Relaxed structures: In2Al3P5

Biaxial strain was applied to In2Al3P5 in the (10-10) plane. Positive strain is tensile. Indices refer to the conventional cell of the ordered crystal (R3m). On the cubic axes of the simpler crystal in which Al and In aren't told apart, (10-10) is of the type {211}. The atoms and the rest of the lattice relaxed, so that the only stress is the imposed one.

In2Al3P5 (R3m), relaxed in r2SCAN (VASP):
{"group": "R3m", "cell": {"a": 3.987, "c": 48.993}, "sites": [["Al", "3a", 0, 0, 0.1968], ["Al", "3a", 0, 0, 0.4031], ["Al", "3a", 0, 0, 0.8001], ["In", "3a", 0, 0, 0.0027], ["In", "3a", 0, 0, 0.5979], ["P", "3a", 0, 0, 0.0549], ["P", "3a", 0, 0, 0.2449], ["P", "3a", 0, 0, 0.4516], ["P", "3a", 0, 0, 0.6496], ["P", "3a", 0, 0, 0.8485]]}

In2Al3P5 (R3m), -1.5% biaxial strain in the (10-10) plane, relaxed in r2SCAN (VASP):
{"group": "Cm", "cell": {"a": 6.98, "b": 3.928, "c": 16.274, "beta": 98.71}, "sites": [["Al", "2a", 0.196, 0, 0.5899], ["Al", "2a", 0.2993, 0.5, 0.3997], ["Al", "2a", 0.4027, 0, 0.209], ["In", "2a", 0.0011, 0, 0.0078], ["In", "2a", 0.0957, 0.5, 0.7932], ["P", "2a", 0.0564, 0, 0.1652], ["P", "2a", 0.1508, 0.5, 0.9492], ["P", "2a", 0.2456, 0, 0.7348], ["P", "2a", 0.3496, 0.5, 0.5458], ["P", "2a", 0.4527, 0, 0.3552]]}

In2Al3P5 (R3m), -1.5% biaxial strain in the (10-10) plane, relaxed in PBEsol (VASP):
{"group": "Cm", "cell": {"a": 6.975, "b": 3.921, "c": 16.229, "beta": 98.75}, "sites": [["Al", "2a", 0.1958, 0, 0.5899], ["Al", "2a", 0.2992, 0.5, 0.3995], ["Al", "2a", 0.4026, 0, 0.2086], ["In", "2a", 0.001, 0, 0.0076], ["In", "2a", 0.0957, 0.5, 0.7934], ["P", "2a", 0.0565, 0, 0.1649], ["P", "2a", 0.1509, 0.5, 0.9493], ["P", "2a", 0.2457, 0, 0.7354], ["P", "2a", 0.3497, 0.5, 0.5462], ["P", "2a", 0.4529, 0, 0.3552]]}

In2Al3P5 (R3m), -0.75% biaxial strain in the (10-10) plane, relaxed in r2SCAN (VASP):
{"group": "Cm", "cell": {"a": 6.943, "b": 3.957, "c": 16.383, "beta": 98.37}, "sites": [["Al", "2a", 0.1964, 0, 0.5902], ["Al", "2a", 0.2997, 0.5, 0.4], ["Al", "2a", 0.4029, 0, 0.2092], ["In", "2a", 0.0019, 0, 0.0079], ["In", "2a", 0.0969, 0.5, 0.7935], ["P", "2a", 0.0556, 0, 0.1649], ["P", "2a", 0.1502, 0.5, 0.9491], ["P", "2a", 0.2452, 0, 0.7347], ["P", "2a", 0.349, 0.5, 0.5456], ["P", "2a", 0.4521, 0, 0.3549]]}

In2Al3P5 (R3m), -0.75% biaxial strain in the (10-10) plane, relaxed in PBEsol (VASP):
{"group": "Cm", "cell": {"a": 6.934, "b": 3.951, "c": 16.337, "beta": 98.39}, "sites": [["Al", "2a", 0.1964, 0, 0.5903], ["Al", "2a", 0.2996, 0.5, 0.3998], ["Al", "2a", 0.4027, 0, 0.2087], ["In", "2a", 0.0018, 0, 0.0078], ["In", "2a", 0.097, 0.5, 0.7937], ["P", "2a", 0.0555, 0, 0.1645], ["P", "2a", 0.1502, 0.5, 0.9491], ["P", "2a", 0.2455, 0, 0.7353], ["P", "2a", 0.3491, 0.5, 0.5459], ["P", "2a", 0.4522, 0, 0.3549]]}

In2Al3P5 (R3m), +0.75% biaxial strain in the (10-10) plane, relaxed in r2SCAN (VASP):
{"group": "Cm", "cell": {"a": 6.871, "b": 4.017, "c": 16.603, "beta": 97.69}, "sites": [["Al", "2a", 0.1972, 0, 0.5908], ["Al", "2a", 0.3004, 0.5, 0.4004], ["Al", "2a", 0.4034, 0, 0.2096], ["In", "2a", 0.0035, 0, 0.0081], ["In", "2a", 0.0988, 0.5, 0.7938], ["P", "2a", 0.0543, 0, 0.1644], ["P", "2a", 0.1491, 0.5, 0.9487], ["P", "2a", 0.2445, 0, 0.7345], ["P", "2a", 0.3479, 0.5, 0.5452], ["P", "2a", 0.451, 0, 0.3545]]}

In2Al3P5 (R3m), +0.75% biaxial strain in the (10-10) plane, relaxed in PBEsol (VASP):
{"group": "Cm", "cell": {"a": 6.858, "b": 4.011, "c": 16.555, "beta": 97.68}, "sites": [["Al", "2a", 0.1973, 0, 0.5909], ["Al", "2a", 0.3004, 0.5, 0.4002], ["Al", "2a", 0.4033, 0, 0.2091], ["In", "2a", 0.0035, 0, 0.008], ["In", "2a", 0.0989, 0.5, 0.7941], ["P", "2a", 0.054, 0, 0.1639], ["P", "2a", 0.1491, 0.5, 0.9488], ["P", "2a", 0.2446, 0, 0.735], ["P", "2a", 0.348, 0.5, 0.5455], ["P", "2a", 0.4509, 0, 0.3544]]}

In2Al3P5 (R3m), +1.5% biaxial strain in the (10-10) plane, relaxed in r2SCAN (VASP):
{"group": "Cm", "cell": {"a": 6.837, "b": 4.047, "c": 16.714, "beta": 97.37}, "sites": [["Al", "2a", 0.1975, 0, 0.591], ["Al", "2a", 0.3007, 0.5, 0.4006], ["Al", "2a", 0.4037, 0, 0.2098], ["In", "2a", 0.0042, 0, 0.0082], ["In", "2a", 0.0997, 0.5, 0.7939], ["P", "2a", 0.0537, 0, 0.1642], ["P", "2a", 0.1486, 0.5, 0.9485], ["P", "2a", 0.244, 0, 0.7344], ["P", "2a", 0.3474, 0.5, 0.5451], ["P", "2a", 0.4505, 0, 0.3543]]}

In2Al3P5 (R3m), +1.5% biaxial strain in the (10-10) plane, relaxed in PBEsol (VASP):
{"group": "Cm", "cell": {"a": 6.822, "b": 4.041, "c": 16.665, "beta": 97.34}, "sites": [["Al", "2a", 0.0964, 0.5, 0.7907], ["Al", "2a", 0.1992, 0, 0.5996], ["Al", "2a", 0.3022, 0.5, 0.4088], ["In", "2a", 0.4002, 0, 0.2057], ["In", "2a", 0.4958, 0.5, 0.992], ["P", "2a", 0.0496, 0.5, 0.6458], ["P", "2a", 0.1526, 0, 0.4547], ["P", "2a", 0.2559, 0.5, 0.2651], ["P", "2a", 0.3515, 0, 0.0514], ["P", "2a", 0.4466, 0.5, 0.8363]]}

In2Al3P5 (R3m), +1.5% biaxial strain in the (10-10) plane, other dimensions held, relaxed in r2SCAN (VASP):
{"group": "Cm", "cell": {"a": 6.906, "b": 4.047, "c": 16.735, "beta": 97.91}, "sites": [["Al", "2a", 0.0968, 0.5, 0.7903], ["Al", "2a", 0.1995, 0, 0.5995], ["Al", "2a", 0.3024, 0.5, 0.409], ["In", "2a", 0.4005, 0, 0.2063], ["In", "2a", 0.4964, 0.5, 0.9921], ["P", "2a", 0.0493, 0.5, 0.6456], ["P", "2a", 0.1521, 0, 0.4547], ["P", "2a", 0.2554, 0.5, 0.2654], ["P", "2a", 0.3513, 0, 0.0513], ["P", "2a", 0.4464, 0.5, 0.8358]]}

In2Al3P5 (R3m), +1.5% biaxial strain in the (10-10) plane, other dimensions held, relaxed in PBEsol (VASP):
{"group": "Cm", "cell": {"a": 6.896, "b": 4.041, "c": 16.688, "beta": 97.92}, "sites": [["Al", "2a", 0.0969, 0.5, 0.7908], ["Al", "2a", 0.1994, 0, 0.5996], ["Al", "2a", 0.3022, 0.5, 0.4088], ["In", "2a", 0.4005, 0, 0.206], ["In", "2a", 0.4964, 0.5, 0.9923], ["P", "2a", 0.0493, 0.5, 0.6456], ["P", "2a", 0.152, 0, 0.4545], ["P", "2a", 0.2554, 0.5, 0.2648], ["P", "2a", 0.3513, 0, 0.0512], ["P", "2a", 0.4466, 0.5, 0.8362]]}
